Computed properties of Mo2TiCrN4 (P2/m)

Mo2TiCrN4 was built from Hf2TiCrN4 (P2/m; itself made from TiN by substitution) by replacing Hf by Mo.

Structure relaxed by PBE in a DFT program. Relaxed separately: the machine-learned potential PET-OMat-S and r2SCAN.

Computing times, on virtual CPUs of a shared Intel Xeon (Granite Rapids) server
Method | k-points | One run
PBE | 11×7×4 | 2.1 min on 6 CPUs
r2SCAN | 11×7×4 | 75 s on 8 CPUs
PET-OMat-S | n/a | under 1 s on 1 CPU
One run is the wall time to compute the 16-atom cell from scratch, at fixed geometry with those k-points, plus any analysis of its bands, orbitals and charges, which differs between methods.

A machine-learned potential finds that this structure, once disturbed, distorts and gains at least 58 meV per atom. The density of states is a broadened average over interpolated bands, and can be 20% or more from the value at the Fermi level itself. Bulk Mo2TiCrN4 was computed with one antiparallel order, which can lower its symmetry. At its relaxed geometry under PBE, the parallel order ends within 15 meV per magnetic atom, so the true order is left open.

The crystal is monoclinic, P2/m (No. 10), with a = 5.058 Å, b = 2.971 Å, c = 5.441 Å, β = 108.7°. Its sites are N 2m (0.249, 0, 0.733), 2n (0.261, 1/2, 0.269); Ti 1f (0, 1/2, 1/2); Cr 1g (1/2, 0, 1/2); Mo 1a (0, 0, 0), 1e (1/2, 1/2, 0).

Formation energy (eV/atom): PBE gives −0.597, PET-OMat-S gives −0.656, r2SCAN gives −0.808
Volume per atom (Å³): PBE gives 9.68, PET-OMat-S gives 9.65, r2SCAN gives 9.61
Density of states within 0.4 eV of E_F (states/eV per atom): PBE gives 0.53, r2SCAN gives 0.43

It has no band gap in PBE. The hybrid HSEsol in a DFT program has no result, as its electronic state failed the program's own checks.

At 0 K, PET-OMat-S finds it unstable, with imaginary vibration at the zone centre (down to 268i cm⁻¹).